Crystal record: WMo3S8 (P-6m2)

WMo3S8 was built from WMo3Te8 (P-6m2; itself made from MoTe2 by substitution) by replacing Te by S.

rVV10: plane-wave DFT (our DFT code), gave the structure
HSE06@PBE: hybrid DFT (GPAW), at the rVV10 geometry
r2SCAN+rVV10: meta-GGA DFT (our DFT code), relaxed for itself

Computing times, on virtual CPUs of a shared Intel Xeon (Granite Rapids) server
Method | k-points | One run
rVV10 (our DFT code) | 9×9×1 | 93 s on 1 CPU
r2SCAN+rVV10 (our DFT code) | 9×9×1 | 62 s on 1 CPU
HSE06@PBE (GPAW) | 5×5×1 | not given
One run is the wall time to compute the 12-atom cell from scratch, at fixed geometry with those k-points, plus any analysis of its bands, orbitals and charges, which differs between methods.

Spin-orbit coupling is left out of the properties listed below, though the crystal holds W. The formation energy's elemental references include the S8 molecule. In rVV10, the conduction edge lies off the points of symmetry and was only roughly located, which at times puts the electron mass 10% or more off. The geometry comes from the rVV10 functional, which tends to make lattice constants too large, by up to about 3%.

data_WMo3S8
_symmetry_space_group_name_H-M 'P-6m2'
_symmetry_Int_Tables_number 187
_cell_length_a 3.215
_cell_length_b 3.215
_cell_length_c 24.874
_cell_angle_alpha 90
_cell_angle_beta 90
_cell_angle_gamma 120
loop_
_atom_site_label
_atom_site_fract_x
_atom_site_fract_y
_atom_site_fract_z
Mo1 0.3333 0.6667 0.2503
Mo2 0.6667 0.3333 0.5
S1 0.3333 0.6667 0.4366
S2 0.6667 0.3333 0.1869
S3 0.6667 0.3333 0.3137
S4 0.3333 0.6667 0.0637
W1 0.6667 0.3333 0

At 0 K, rVV10 finds no imaginary vibration at the zone centre.

Band gap (eV): rVV10 gives 0.82, HSE06@PBE gives 1.38, r2SCAN+rVV10 gives 1.01
Formation energy (eV/atom): rVV10 gives −0.952, r2SCAN+rVV10 gives −1.051
Volume per atom (Å³): rVV10 gives 18.55, r2SCAN+rVV10 gives 18.08
Bulk modulus (GPa): rVV10 gives 58, r2SCAN+rVV10 gives 58
Harmonic-mean electron mass (m_e): rVV10 gives 0.683

In rVV10 the gap is indirect; the valence edge is mainly S p, Mo d and W d; the conduction edge is mainly Mo d and S p.